Relaxed structures from a DFT study of interstitial W in ZnInGaO4 (R3m)

They can include metastable forms and reference structures, such as a clean host or a free molecule. Learned potentials proposed many of the starting structures, and made any amorphous part.

A periodic cell (Ga25In25O100WZn25, charge +4, atomic moments summing to 1.6 μB), relaxed in r2SCAN:
176
Lattice="-8.2766 -4.7785 8.5883 0 9.557 8.5883 -8.2766 4.7785 -8.5883" pbc="T T T"
Ga -8.34 6.657 -6.169
Ga -9.937 3.84 -6.061
Ga -6.621 3.839 -6.062
O -8.278 4.78 -6.054
O -9.917 3.86 -4.077
O -6.595 3.858 -4.097
O -8.361 6.641 -4.126
In -13.258 1.898 -3.097
In -9.936 1.9 -3.087
In -6.606 1.907 -3.054
In -11.634 4.756 -3.133
In -8.245 4.75 -3.052
In -9.933 7.7 -3.062
In -3.301 1.91 -3.047
In -4.943 4.766 -3.022
In -8.267 10.557 -3.037
O -11.596 2.863 -2.043
O -8.278 2.861 -1.99
O -4.963 2.861 -1.985
O -8.204 8.591 -1.961
O -9.914 5.731 -1.856
O -6.627 5.7 -1.873
Zn -6.591 7.587 -1.365
Zn -11.594 2.699 -0.119
Zn -8.27 2.705 -0.054
Zn -6.594 0.009 0.024
Zn -4.915 2.815 -0.033
W -10.017 5.758 0.063
Zn -8.339 8.779 0.11
Zn -6.575 5.51 0.163
O -11.521 4.753 0.287
O -9.931 7.582 0.251
O -13.273 1.93 0.515
O -8.432 4.796 0.521
O -6.656 7.624 0.548
O -9.941 1.914 0.557
O -6.598 1.945 0.567
O -3.284 1.898 0.571
O -4.9 4.71 0.603
O -8.299 10.613 0.596
O -10.002 5.789 2.296
Ga -13.186 1.895 2.425
O -11.575 2.96 2.404
Ga -14.884 4.859 2.396
O -13.156 5.718 2.354
O -6.66 5.698 2.394
O -11.509 8.575 2.398
O -8.353 8.568 2.375
O -4.993 8.59 2.442
Ga -4.968 -0.953 2.515
Ga -11.585 -0.943 2.534
Ga -8.273 -0.945 2.526
O -13.245 0.013 2.484
O -9.934 0.028 2.507
O -6.618 0.018 2.493
Ga -9.927 1.929 2.534
Ga -6.611 1.917 2.533
Ga -3.3 1.903 2.529
O -8.275 2.911 2.461
O -1.658 2.873 2.53
Ga -1.639 4.78 2.517
O -3.293 5.722 2.548
Ga -13.208 7.654 2.522
Ga -11.578 10.524 2.528
O -3.309 0.003 2.572
O -4.946 2.846 2.575
O -14.908 2.88 2.576
Ga -4.926 4.748 2.567
Ga -6.642 7.634 2.573
Ga -3.298 7.633 2.553
Ga -4.977 10.535 2.561
Ga -8.288 10.559 2.567
O -9.939 11.497 2.575
O -6.633 11.491 2.558
Ga -8.284 4.765 2.674
Ga -11.614 4.779 2.762
Ga -9.945 7.678 2.798
O -13.127 1.901 4.409
O -14.829 4.948 4.376
O -11.593 -0.95 4.471
O -8.288 -0.952 4.456
O -5.003 -0.963 4.453
O -6.655 1.934 4.473
O -3.267 1.914 4.513
O -9.952 1.963 4.47
O -8.349 4.839 4.536
O -5.002 4.815 4.482
O -1.604 4.797 4.482
O -13.177 7.623 4.461
O -6.665 7.639 4.478
O -3.326 7.667 4.474
O -11.586 10.449 4.465
O -8.271 10.453 4.485
O -4.964 10.494 4.48
O -11.565 4.803 4.611
O -9.92 7.595 4.622
In -14.889 2.926 4.763
In -8.285 -2.865 5.523
In -9.932 0 5.517
In -6.644 0.003 5.517
In -4.975 2.875 5.509
In -3.308 5.762 5.525
In -14.896 8.612 5.501
In -1.653 8.619 5.538
In -8.28 2.863 5.587
In -6.616 5.749 5.624
In -4.961 8.608 5.576
In -11.566 2.852 5.652
In -13.241 5.779 5.656
In -11.602 8.617 5.652
In -8.256 8.614 5.683
In -9.923 5.736 5.8
O -9.931 -1.903 6.587
O -6.622 -1.909 6.554
O -11.598 0.943 6.625
O -8.289 0.948 6.597
O -4.955 0.958 6.569
O -6.616 3.822 6.609
O -3.305 3.839 6.585
O -14.91 6.709 6.62
O -4.95 6.702 6.621
O -1.652 6.697 6.599
O -13.275 9.569 6.608
O -9.936 9.589 6.642
O -6.596 9.579 6.64
O -3.3 9.564 6.604
O -13.271 3.812 6.675
O -9.922 3.792 6.687
O -11.61 6.711 6.707
O -8.237 6.704 6.699
Zn -9.945 -1.909 8.534
Zn -6.646 -1.925 8.476
Zn -5.088 1.027 8.497
Zn -3.45 3.951 8.518
Zn -11.555 0.923 8.589
Zn -8.319 0.962 8.55
Zn -6.637 3.848 8.577
Zn -14.907 6.748 8.582
Zn -4.964 6.729 8.589
Zn -1.68 6.767 8.55
Zn -13.277 9.532 8.566
Zn -9.928 9.535 8.611
Zn -3.303 9.564 8.557
Zn -9.892 3.81 8.662
Zn -11.582 6.732 8.68
Zn -8.258 6.699 8.674
Zn -13.064 3.933 8.751
O -8.268 -2.86 9.104
O -9.922 -0.022 9.146
O -6.625 -0.026 9.081
O -8.238 2.851 9.15
O -4.959 2.877 9.126
O -9.935 5.733 9.146
O -8.263 8.629 9.149
O -11.553 2.821 9.169
O -6.586 5.733 9.151
O -13.277 5.796 9.177
O -3.286 5.771 9.15
O -14.923 8.626 9.155
O -11.602 8.647 9.154
O -4.942 8.621 9.153
O -1.655 8.635 9.159
O -8.269 0.961 11.059
Ga -8.261 2.874 11.115
O -9.924 3.82 11.077
O -6.585 3.809 11.101
Ga -9.928 5.738 11.12
Ga -6.609 5.733 11.11
O -11.59 6.7 11.078
O -8.268 6.694 11.061
O -4.949 6.689 11.101
O -9.936 5.739 13.049
O -6.632 5.731 13.04
O -8.275 2.875 13.052
O -8.269 4.781 15.171
Zn -8.286 4.771 17.116

A periodic cell (Ga25In25O100WZn25, charge +4, atomic moments summing to 1.8 μB), relaxed in r2SCAN:
176
Lattice="-8.2766 -4.7785 8.5883 0 9.557 8.5883 -8.2766 4.7785 -8.5883" pbc="T T T"
Ga -9.928 3.84 -6.058
O -8.241 4.759 -6.14
Ga -8.29 6.679 -6.058
Ga -6.571 3.795 -6.017
O -6.612 3.819 -4.072
O -9.968 3.872 -4.131
O -8.336 6.699 -4.131
In -3.337 1.928 -3.232
In -6.674 1.896 -3.067
In -4.977 4.835 -3.07
In -13.232 1.916 -3.046
In -9.951 1.918 -3.049
In -11.597 4.775 -2.953
In -8.294 4.79 -3.037
In -9.933 7.657 -2.952
In -6.635 7.661 -3.05
In -8.274 10.504 -3.046
O -11.592 2.858 -1.969
O -8.286 2.873 -1.987
O -9.928 5.734 -1.953
O -6.63 5.742 -1.989
O -8.271 8.612 -1.969
O -4.938 2.855 -1.916
Zn -1.66 0.963 -1.038
Zn -11.611 2.861 0.007
Zn -8.391 2.914 -0.035
Zn -9.963 5.753 0.023
Zn -6.719 5.812 -0.037
Zn -8.283 8.627 0.007
W -4.914 2.842 0.065
Zn -13.257 5.73 0.059
Zn -11.59 8.617 0.059
O -3.267 1.885 0.249
O -6.566 1.966 0.48
O -4.986 4.709 0.477
O -8.281 4.782 0.55
O -13.266 1.889 0.551
O -9.945 1.893 0.553
O -11.594 4.766 0.552
O -9.923 7.66 0.552
O -6.611 7.667 0.553
O -8.268 10.546 0.552
O -4.907 2.836 2.273
O -3.341 0.052 2.364
O -8.253 2.852 2.447
O -1.714 2.87 2.365
O -6.596 5.723 2.448
Ga -11.589 -0.947 2.516
Ga -8.312 -0.938 2.515
O -9.953 0.011 2.534
O -6.655 0.045 2.456
Ga -13.254 1.917 2.52
Ga -9.944 1.916 2.524
O -14.937 2.851 2.464
O -11.597 2.863 2.492
Ga -14.914 4.775 2.523
Ga -11.592 4.779 2.52
Ga -8.28 4.781 2.523
O -13.259 5.729 2.474
O -9.929 5.733 2.487
O -3.366 5.744 2.457
Ga -13.246 7.648 2.522
Ga -9.934 7.651 2.52
Ga -6.631 7.656 2.524
Ga -3.342 7.67 2.516
O -11.59 8.619 2.474
O -8.277 8.613 2.493
O -4.985 8.616 2.536
Ga -11.591 10.529 2.524
Ga -8.286 10.521 2.521
Ga -4.974 10.511 2.516
O -9.936 11.51 2.466
Ga -5.022 -0.961 2.564
O -13.229 0.008 2.563
Ga -6.644 1.909 2.633
Ga -4.975 4.803 2.634
Ga -1.678 4.832 2.565
O -6.62 11.454 2.563
Ga -3.279 1.894 2.709
O -11.588 -0.912 4.509
O -8.275 -0.888 4.475
O -4.963 -0.907 4.474
O -13.262 1.948 4.467
O -9.923 1.945 4.47
O -6.568 1.955 4.512
O -4.976 4.714 4.513
O -14.911 4.773 4.463
O -11.596 4.789 4.454
O -8.265 4.773 4.457
O -1.695 4.755 4.475
O -13.244 7.647 4.458
O -9.944 7.65 4.455
O -6.644 7.624 4.471
O -3.366 7.614 4.476
O -11.588 10.529 4.464
O -8.315 10.514 4.468
O -5.003 10.494 4.511
O -3.341 1.93 4.551
In -8.215 -2.824 5.389
In -1.66 8.53 5.392
In -9.93 0.04 5.534
In -11.597 2.897 5.529
In -13.247 5.74 5.524
In -9.946 5.744 5.517
In -11.594 8.604 5.525
In -8.306 8.597 5.53
In -4.999 8.582 5.536
In -6.616 0.021 5.595
In -8.29 2.892 5.572
In -6.649 5.736 5.572
In -3.325 5.721 5.596
In -14.881 8.593 5.553
In -4.979 2.876 5.718
O -9.912 -1.991 6.64
O -6.63 -1.916 6.583
O -11.597 0.96 6.607
O -8.291 0.967 6.613
O -13.252 3.836 6.594
O -9.95 3.845 6.603
O -14.905 6.701 6.6
O -11.596 6.696 6.585
O -8.303 6.696 6.602
O -4.981 6.699 6.614
O -1.654 6.701 6.583
O -13.254 9.559 6.6
O -9.947 9.56 6.595
O -6.628 9.566 6.609
O -3.228 9.583 6.64
O -4.976 0.945 6.666
O -6.657 3.845 6.651
O -3.305 3.839 6.667
Zn -11.57 1.086 8.546
Zn -13.257 3.862 8.548
Zn -11.591 6.693 8.527
Zn -6.722 9.483 8.549
Zn -9.972 9.551 8.548
Zn -6.609 -1.919 8.553
Zn -8.234 1.037 8.574
Zn -6.645 3.837 8.622
Zn -9.945 3.866 8.558
Zn -14.864 6.641 8.555
Zn -5.015 6.614 8.575
Zn -8.32 6.682 8.557
Zn -1.642 6.683 8.553
Zn -13.183 9.554 8.555
Zn -9.778 -1.63 8.661
Zn -3.474 9.284 8.66
Zn -16.336 9.431 8.7
O -8.335 -2.913 9.081
O -6.666 -0.018 9.138
O -4.985 2.879 9.137
O -3.317 5.782 9.139
O -1.642 8.672 9.083
O -9.948 0.162 9.169
O -11.605 2.926 9.151
O -8.319 2.908 9.156
O -13.213 5.746 9.16
O -9.961 5.752 9.178
O -6.677 5.752 9.156
O -14.762 8.524 9.185
O -5.111 8.536 9.168
O -11.582 8.571 9.16
O -8.333 8.589 9.151
O -8.29 0.966 11.116
Ga -8.277 2.876 11.108
O -6.627 3.827 11.077
Ga -9.937 5.738 11.108
Ga -6.628 5.731 11.108
O -4.981 6.697 11.116
O -9.949 3.82 11.173
O -11.6 6.698 11.228
O -8.282 6.709 11.174
O -8.236 2.87 13.066
O -9.914 5.726 13.075
O -6.602 5.7 13.065
O -8.372 4.835 15.253

A periodic cell (Ga25In25O100WZn25, charge +6), relaxed in r2SCAN:
176
Lattice="-8.2766 -4.7785 8.5883 0 9.557 8.5883 -8.2766 4.7785 -8.5883" pbc="T T T"
O -8.228 4.748 -6.123
Ga -6.558 3.784 -6.003
Ga -9.932 3.862 -6.041
Ga -8.313 6.667 -6.04
O -9.978 3.876 -4.119
O -8.347 6.699 -4.118
O -6.604 3.81 -4.045
In -3.273 1.887 -3.275
In -6.724 1.86 -3.151
In -4.974 4.892 -3.155
In -13.225 1.908 -3.037
In -9.972 1.912 -3.031
In -8.3 4.789 -3.027
In -6.641 7.676 -3.031
In -8.267 10.496 -3.035
In -11.597 4.767 -2.919
In -9.93 7.654 -2.918
O -8.276 2.856 -1.994
O -6.612 5.735 -1.994
O -11.595 2.849 -1.947
O -4.962 2.867 -1.852
O -9.922 5.725 -1.933
O -8.265 8.613 -1.946
Zn -1.592 0.91 -0.988
Zn -8.464 2.939 -0.058
Zn -6.777 5.857 -0.058
Zn -14.888 2.834 0.006
Zn -11.619 2.844 0.026
W -4.971 2.867 -0.042
Zn -9.968 5.753 0.041
Zn -8.273 8.636 0.03
Zn -9.899 11.475 0.006
Zn -13.257 5.705 0.117
Zn -11.573 8.619 0.116
O -6.499 1.976 0.297
O -3.435 1.978 0.304
O -4.961 4.636 0.301
O -13.264 1.86 0.571
O -9.944 1.875 0.571
O -11.58 4.747 0.57
O -8.271 4.774 0.552
O -9.902 7.651 0.57
O -6.594 7.67 0.571
O -8.244 10.554 0.57
O -4.972 2.868 2.298
O -6.647 0.105 2.445
O -3.35 0.084 2.363
O -14.96 2.831 2.449
O -8.194 2.825 2.404
O -1.75 2.852 2.365
O -6.546 5.683 2.406
O -3.416 5.701 2.449
O -9.933 11.537 2.448
Ga -11.581 -0.955 2.528
Ga -8.297 -0.932 2.54
Ga -13.253 1.918 2.52
Ga -9.929 1.908 2.535
O -11.583 2.85 2.505
Ga -14.925 4.762 2.536
Ga -11.583 4.77 2.529
Ga -8.259 4.767 2.535
O -13.26 5.714 2.473
O -9.905 5.717 2.496
Ga -13.242 7.642 2.532
Ga -9.924 7.643 2.529
Ga -6.617 7.643 2.535
Ga -3.344 7.648 2.54
O -11.581 8.621 2.472
O -8.261 8.605 2.502
Ga -11.588 10.538 2.534
Ga -8.289 10.517 2.519
Ga -4.964 10.506 2.528
Ga -5.022 -0.943 2.591
O -13.215 0.004 2.642
O -9.949 0.002 2.59
Ga -1.7 4.813 2.592
O -4.976 8.614 2.591
O -6.613 11.44 2.64
Ga -6.636 1.919 2.811
Ga -3.316 1.91 2.782
Ga -4.982 4.784 2.81
O -8.252 -0.897 4.506
O -4.979 -0.898 4.5
O -13.267 2.002 4.458
O -9.89 1.963 4.48
O -14.911 4.767 4.468
O -11.586 4.794 4.459
O -8.235 4.752 4.469
O -1.715 4.754 4.502
O -13.233 7.638 4.461
O -9.946 7.636 4.458
O -6.646 7.582 4.48
O -3.352 7.59 4.507
O -11.585 10.526 4.467
O -8.369 10.488 4.459
O -11.588 -0.937 4.558
O -3.374 1.944 4.61
O -6.563 1.953 4.64
O -4.976 4.702 4.64
O -4.985 10.502 4.559
In -8.19 -2.843 5.413
In -1.635 8.509 5.41
In -9.921 0.046 5.525
In -11.587 2.913 5.526
In -13.241 5.735 5.528
In -9.939 5.738 5.518
In -11.588 8.596 5.528
In -8.317 8.574 5.525
In -5.002 8.564 5.525
In -14.865 8.579 5.555
In -6.617 -0.003 5.687
In -8.295 2.896 5.652
In -6.658 5.733 5.652
In -3.31 5.726 5.687
In -4.972 2.867 5.863
O -6.628 -1.948 6.624
O -11.601 0.96 6.586
O -13.245 3.834 6.607
O -9.96 3.851 6.629
O -14.893 6.69 6.606
O -11.592 6.69 6.594
O -8.317 6.697 6.629
O -1.63 6.71 6.624
O -13.242 9.549 6.605
O -9.944 9.55 6.606
O -6.634 9.564 6.587
O -9.943 -2.045 6.678
O -8.316 0.945 6.66
O -4.967 0.914 6.727
O -6.67 3.848 6.721
O -3.279 3.839 6.728
O -4.98 6.724 6.66
O -3.206 9.626 6.679
Zn -11.51 1.127 8.511
Zn -14.844 6.622 8.546
Zn -11.588 6.689 8.529
Zn -6.733 9.402 8.512
Zn -13.159 9.541 8.544
Zn -9.73 -1.606 8.643
Zn -8.236 1.035 8.625
Zn -13.245 3.863 8.553
Zn -9.95 3.87 8.584
Zn -5.017 6.604 8.625
Zn -8.328 6.678 8.582
Zn -3.482 9.218 8.645
Zn -9.969 9.538 8.553
Zn -6.645 3.83 8.688
Zn -16.28 9.4 8.722
O -8.375 -2.947 9.079
O -1.638 8.726 9.077
O -6.678 -0.039 9.154
O -9.968 0.153 9.191
O -11.609 2.921 9.18
O -8.332 2.903 9.179
O -4.974 2.868 9.152
O -13.203 5.74 9.187
O -9.967 5.752 9.198
O -6.685 5.755 9.178
O -3.305 5.796 9.153
O -14.718 8.496 9.22
O -5.123 8.544 9.192
O -11.574 8.562 9.187
O -8.337 8.588 9.179
O -8.311 0.949 11.125
Ga -8.28 2.866 11.125
O -6.628 3.823 11.082
Ga -9.923 5.727 11.115
Ga -6.625 5.733 11.124
O -4.98 6.715 11.12
O -9.958 3.807 11.196
O -8.277 6.716 11.194
O -11.587 6.689 11.29
O -8.223 2.852 13.075
O -9.862 5.691 13.087
O -6.584 5.692 13.075
O -8.327 4.805 15.268

A periodic cell (Ga25In25O100WZn25, charge +5, atomic moments summing to 0.9 μB), relaxed in r2SCAN:
176
Lattice="-8.2766 -4.7785 8.5883 0 9.557 8.5883 -8.2766 4.7785 -8.5883" pbc="T T T"
Ga -8.336 6.657 -6.166
Ga -9.936 3.839 -6.059
Ga -6.619 3.839 -6.06
O -8.276 4.781 -6.043
O -9.918 3.86 -4.076
O -6.593 3.856 -4.092
O -8.35 6.648 -4.118
In -13.26 1.897 -3.097
In -9.937 1.898 -3.082
In -8.245 4.75 -3.061
In -11.638 4.752 -3.135
In -9.937 7.699 -3.06
In -6.605 1.905 -3.041
In -3.302 1.91 -3.041
In -4.94 4.761 -3.022
In -8.274 10.559 -3.031
O -11.594 2.862 -2.043
O -8.278 2.872 -1.982
O -4.965 2.865 -1.975
O -8.208 8.59 -1.956
O -6.63 5.721 -1.886
O -9.897 5.75 -1.853
Zn -6.618 7.597 -1.35
Zn -11.598 2.693 -0.118
Zn -6.597 0.003 0.031
Zn -8.27 2.703 -0.047
Zn -4.914 2.811 -0.021
W -10.022 5.737 0.064
Zn -8.365 8.763 0.134
O -11.534 4.757 0.237
Zn -6.572 5.511 0.158
O -9.938 7.567 0.284
O -13.274 1.927 0.519
O -8.423 4.806 0.545
O -9.944 1.916 0.561
O -6.6 1.943 0.572
O -3.281 1.898 0.574
O -4.907 4.713 0.606
O -6.657 7.618 0.559
O -8.296 10.598 0.603
O -10.019 5.77 2.298
Ga -13.186 1.895 2.426
O -11.577 2.969 2.402
Ga -14.885 4.854 2.406
O -13.152 5.704 2.368
O -6.659 5.698 2.413
O -11.519 8.567 2.403
O -8.358 8.559 2.388
Ga -4.968 -0.956 2.515
Ga -11.585 -0.945 2.537
Ga -8.275 -0.947 2.529
O -13.243 0.015 2.493
O -9.936 0.029 2.51
O -6.62 0.016 2.5
Ga -9.928 1.928 2.538
Ga -6.61 1.913 2.538
Ga -3.299 1.902 2.531
O -8.276 2.905 2.469
O -1.653 2.871 2.537
Ga -1.639 4.778 2.521
Ga -13.218 7.646 2.529
O -4.998 8.586 2.456
Ga -11.58 10.522 2.533
O -3.308 0.001 2.569
O -4.946 2.847 2.573
O -14.903 2.878 2.586
Ga -4.927 4.748 2.573
O -3.293 5.72 2.552
Ga -6.645 7.63 2.588
Ga -3.3 7.632 2.563
Ga -4.977 10.532 2.569
Ga -8.288 10.558 2.573
O -9.939 11.494 2.573
O -6.632 11.489 2.556
Ga -8.282 4.758 2.674
Ga -11.615 4.775 2.801
Ga -9.955 7.668 2.793
O -13.126 1.902 4.416
O -14.832 4.938 4.39
O -11.593 -0.951 4.474
O -8.291 -0.953 4.459
O -5.001 -0.966 4.451
O -6.656 1.934 4.476
O -3.267 1.911 4.513
O -9.959 1.962 4.474
O -8.356 4.838 4.536
O -4.999 4.811 4.49
O -1.606 4.794 4.489
O -13.184 7.615 4.467
O -6.667 7.639 4.489
O -3.327 7.664 4.484
O -11.584 10.445 4.468
O -8.27 10.456 4.491
O -4.966 10.495 4.488
O -11.574 4.794 4.639
O -9.925 7.585 4.62
In -14.88 2.923 4.776
In -8.283 -2.868 5.527
In -9.933 -0.003 5.521
In -6.643 -0.001 5.511
In -4.976 2.874 5.513
In -3.308 5.76 5.538
In -14.9 8.611 5.507
In -1.653 8.616 5.546
In -8.284 2.863 5.586
In -6.619 5.747 5.627
In -11.604 8.611 5.649
In -4.962 8.608 5.586
In -11.566 2.843 5.668
In -13.247 5.78 5.672
In -8.258 8.61 5.684
In -9.922 5.735 5.811
O -9.93 -1.904 6.59
O -6.62 -1.909 6.555
O -11.603 0.94 6.634
O -8.29 0.947 6.596
O -4.957 0.958 6.564
O -6.622 3.82 6.611
O -3.307 3.834 6.594
O -14.915 6.706 6.63
O -4.953 6.699 6.627
O -1.653 6.694 6.611
O -13.274 9.565 6.607
O -9.937 9.584 6.642
O -6.601 9.578 6.646
O -3.3 9.564 6.61
O -13.297 3.795 6.668
O -9.927 3.789 6.695
O -11.613 6.707 6.712
O -8.24 6.702 6.704
Zn -9.942 -1.912 8.535
Zn -6.646 -1.925 8.475
Zn -5.106 1.027 8.486
Zn -3.458 3.939 8.53
Zn -11.556 0.92 8.599
Zn -8.321 0.956 8.551
Zn -6.645 3.845 8.582
Zn -14.908 6.745 8.596
Zn -4.965 6.723 8.594
Zn -1.677 6.761 8.565
Zn -13.276 9.529 8.566
Zn -9.93 9.532 8.613
Zn -3.301 9.562 8.565
Zn -9.894 3.807 8.671
Zn -11.582 6.73 8.686
Zn -8.258 6.697 8.68
Zn -13.074 3.923 8.761
O -8.264 -2.861 9.11
O -6.629 -0.029 9.093
O -4.97 2.866 9.133
O -9.925 -0.024 9.151
O -11.56 2.82 9.173
O -8.243 2.844 9.155
O -9.938 5.731 9.153
O -6.589 5.729 9.155
O -13.276 5.786 9.179
O -3.287 5.762 9.157
O -14.922 8.626 9.16
O -11.604 8.644 9.159
O -8.267 8.627 9.155
O -4.942 8.617 9.155
O -1.65 8.633 9.163
O -8.267 0.956 11.069
Ga -8.265 2.871 11.119
O -9.928 3.817 11.084
O -6.589 3.805 11.105
Ga -9.929 5.736 11.125
Ga -6.612 5.731 11.112
O -11.593 6.698 11.085
O -8.271 6.692 11.07
O -4.951 6.685 11.104
O -6.632 5.726 13.043
O -8.276 2.872 13.056
O -9.937 5.736 13.055
O -8.27 4.779 15.176
Zn -8.285 4.772 17.119

A periodic cell (Ga9In9O36WZn9, charge +6), relaxed in r2SCAN:
64
Lattice="-4.966 -8.6013 0 4.966 -8.6013 0 -1.6553 -4.7785 8.5883" pbc="T T T"
Zn 0.051 -5.664 0.028
Zn 1.632 -2.933 0.031
Zn -0.213 -11.674 0.103
Zn 1.736 -8.295 0.099
Zn -1.497 -2.945 0.178
O -0.137 -9.466 0.331
O -3.221 -9.442 0.325
O -1.698 -6.805 0.327
O 1.612 -12.282 0.495
O 3.176 -9.57 0.495
O -0.051 -15.253 0.556
O -1.78 -12.504 0.652
O 1.666 -6.524 0.652
O 0.06 -3.847 0.655
O -0.002 -17.24 2.345
O 1.696 -14.293 2.343
O -1.688 -8.569 2.263
O -0.058 -11.362 2.394
O 1.546 -8.582 2.396
Ga -0.002 -15.278 2.487
Ga 1.623 -12.357 2.53
O 3.301 -11.447 2.498
O -3.336 -11.348 2.475
Ga 3.249 -9.537 2.531
O -0.105 -5.75 2.482
Ga -1.707 -12.379 2.593
Ga 1.601 -6.645 2.593
Ga -0.006 -3.805 2.611
O -1.669 -14.315 2.732
Ga -3.355 -9.51 2.714
Ga -1.708 -6.653 2.712
Ga -0.034 -9.523 2.768
O 0.098 -15.334 4.423
O -1.723 -18.079 4.457
O -3.4 -15.281 4.534
O -4.927 -12.431 4.529
O 1.567 -12.383 4.456
O -1.697 -12.331 4.533
O -3.263 -9.451 4.56
O -0.09 -9.491 4.6
O -1.712 -6.766 4.558
In -1.632 -14.335 5.211
In -0.042 -17.224 5.486
In 1.665 -14.269 5.484
In -3.337 -11.375 5.55
In 3.272 -11.43 5.516
In -0.082 -5.737 5.546
In -0.036 -11.435 5.619
In 1.621 -8.566 5.621
In -1.687 -8.569 5.777
O -5.003 -10.486 6.6
O 1.635 -10.487 6.605
O -1.685 -4.737 6.597
O -1.603 -16.112 6.668
O -0.076 -13.47 6.666
O -1.707 -10.524 6.692
O -3.432 -7.56 6.726
O -0.003 -7.572 6.694
O -3.318 -13.362 6.757
Zn -0.028 -15.262 7.61
Zn -0.156 -18.98 8.541
Zn 3.13 -13.299 8.538
Zn 1.65 -10.502 8.535
W -3.329 -13.354 8.569

A periodic cell (Ga9In9O36WZn9, charge +6), relaxed in HSE06:
64
Lattice="-4.966 -8.6013 0 4.966 -8.6013 0 -1.6553 -4.7785 8.5883" pbc="T T T"
Zn -4.906 -8.523 0.022
Zn -3.337 -5.807 0.024
Zn -3.228 -11.164 0.104
Zn -0.21 -5.936 0.106
Zn -1.502 -14.411 0.179
O 1.755 -12.306 0.323
O 3.273 -9.682 0.325
O -0.149 -3.723 0.322
O -1.791 -12.436 0.497
O 1.609 -6.546 0.497
O -0.055 -9.513 0.557
O 0.054 -15.311 0.658
O -3.302 -9.398 0.656
O -1.776 -6.759 0.655
O 3.28 -11.438 2.271
O -3.419 -11.452 2.409
O 0.001 -11.506 2.358
O 1.701 -8.563 2.356
O -0.057 -5.628 2.408
O -0.105 -17.219 2.493
O -1.669 -14.314 2.503
O 1.629 -14.215 2.487
Ga -1.714 -12.407 2.535
Ga -0.001 -9.543 2.483
Ga 1.623 -6.627 2.534
Ga -0.01 -15.271 2.611
Ga -3.366 -9.513 2.595
Ga -1.71 -6.644 2.595
Ga 1.609 -12.38 2.724
Ga 3.262 -9.519 2.723
O -1.67 -8.58 2.729
Ga -0.03 -3.792 2.777
O 0.096 -9.599 4.421
O -3.397 -15.253 4.461
O 0.041 -15.3 4.529
O -1.72 -12.348 4.462
O -3.394 -9.541 4.54
O -1.7 -6.606 4.539
O -1.713 -18.232 4.561
O -5.052 -12.361 4.601
O 1.702 -12.319 4.562
In -1.62 -8.608 5.206
In -0.092 -17.209 5.544
In -1.693 -14.3 5.521
In 1.627 -14.233 5.546
In -0.039 -11.489 5.481
In 1.666 -8.537 5.481
In -3.344 -11.435 5.616
In -0.033 -5.702 5.614
In 3.279 -11.436 5.767
O -1.689 -16.208 6.584
O -3.334 -13.352 6.595
O -0.038 -13.349 6.585
O -4.972 -10.447 6.681
O -1.595 -10.383 6.662
O 1.535 -10.429 6.718
O -0.07 -7.74 6.662
O -1.702 -4.785 6.68
O -3.331 -7.62 6.77
Zn -0.021 -9.531 7.584
Zn -1.842 -16.157 8.53
Zn -3.325 -13.359 8.533
Zn -0.161 -13.243 8.531
W 1.629 -16.219 8.569

A periodic cell (Ga9In9O36WZn9, charge +5, net moment 1 μB), relaxed in HSE06:
64
Lattice="-4.966 -8.6013 0 4.966 -8.6013 0 -1.6553 -4.7785 8.5883" pbc="T T T"
Zn 1.579 -3.006 0.025
Zn -1.58 -14.299 0.13
Zn 3.247 -11.493 0.055
W -1.808 -8.618 0.108
Zn 1.641 -8.808 0.196
Zn -0.143 -5.641 0.216
O -3.326 -9.57 0.318
O -1.736 -6.81 0.289
O -0.043 -15.346 0.62
O -1.69 -12.418 0.601
O 1.564 -12.419 0.6
O -0.208 -9.571 0.583
O 1.592 -6.713 0.589
O 3.294 -9.624 0.657
O -0.074 -3.8 0.659
O -1.812 -8.569 2.301
O 1.666 -14.411 2.415
O 1.578 -8.632 2.442
O -0.137 -5.812 2.445
O -0.004 -17.264 2.534
O -1.723 -14.372 2.522
Ga -1.779 -12.464 2.516
Ga 1.664 -12.496 2.502
O -3.372 -11.406 2.472
Ga -0.034 -15.337 2.585
O -0.068 -11.458 2.631
O 3.259 -11.502 2.606
Ga 3.277 -9.603 2.616
Ga -0.071 -9.516 2.581
Ga 1.587 -6.717 2.613
Ga -0.062 -3.823 2.621
Ga -3.403 -9.584 2.818
Ga -1.744 -6.695 2.829
O -1.758 -18.17 4.536
O -3.409 -15.288 4.528
O -0.026 -15.301 4.511
O 1.636 -12.556 4.455
O -4.962 -12.491 4.539
O -1.82 -12.48 4.492
O -0.145 -9.426 4.459
O -3.306 -9.569 4.647
O -1.745 -6.772 4.641
In -0.054 -11.457 4.819
In -1.698 -14.385 5.525
In -0.082 -17.215 5.622
In 3.246 -11.506 5.556
In 1.58 -8.611 5.613
In -0.094 -5.777 5.611
In 1.564 -14.37 5.692
In -3.387 -11.478 5.653
In -1.729 -8.623 5.796
O -1.739 -16.241 6.618
O 1.499 -10.587 6.62
O -5.063 -10.541 6.633
O -1.729 -4.782 6.634
O -0.116 -13.426 6.741
O -1.687 -10.582 6.722
O -3.421 -7.669 6.702
O -0.038 -7.675 6.676
O -3.356 -13.425 6.779
Zn -0.089 -11.557 7.269
Zn -1.711 -16.344 8.532
Zn -0.171 -19.071 8.581
Zn 3.129 -13.363 8.578
